Crystal record: FePd2Ni4 (C2/m)

The starting structure is that of Ni (Fm-3m), with 1/7 of the Ni replaced by Fe and 2/7 of the Ni replaced by Pd in one ordered arrangement.

PBEsol: plane-wave DFT (VASP), gave the structure
PET-OMat-S: machine-learned potential, relaxed for itself
r2SCAN: meta-GGA DFT (VASP), at the PBEsol geometry

Computing times, on virtual CPUs of a shared AMD EPYC server
Method | k-points | One run
PBEsol (VASP) | 16×16×6 | 5.3 min on 16 CPUs
r2SCAN (VASP) | 16×16×6 | 27 min on 16 CPUs
PET-OMat-S | n/a | under 1 s on 1 CPU
One run is the wall time to compute the 7-atom cell from scratch, at fixed geometry with those k-points, plus any analysis of its bands, orbitals and charges, which differs between methods.

The density of states is a broadened average over interpolated bands, and can be 20% or more from the value at the Fermi level itself. Bulk FePd2Ni4 was computed with parallel spins. At its relaxed geometry under PBEsol, one antiparallel start ends about 40 meV per magnetic atom higher, and no other order was tried.

The crystal is monoclinic (C2/m). Its primitive cell in POSCAR format:
FePd2Ni4
1.0
4.2512 -1.2961 0.0578
4.2512 1.2961 0.0578
-0.6689 0 7.5169
Fe Ni Pd
1 4 2
Direct
0 0 0.5
0.8573 0.8573 0.9414
0.1427 0.1427 0.0586
0.4376 0.4376 0.2043
0.5624 0.5624 0.7957
0.7176 0.7176 0.3437
0.2824 0.2824 0.6563

At 0 K, PET-OMat-S finds no imaginary vibration in a supercell of 28 atoms.

Property | PBEsol | PET-OMat-S | r2SCAN
Formation energy (eV/atom) | 0.020 | 0.008 | n/a
Spin moment per atom (μB) | 0.86 | n/a | 0.93
Volume per atom (Å³) | 11.85 | 12.12 | n/a
Bulk modulus (GPa) | n/a | 183 | n/a
Density of states at E_F (states/eV per atom) | 1.23 | n/a | 1.02

It has no band gap in PBEsol, and the states at the Fermi level are mainly Ni d.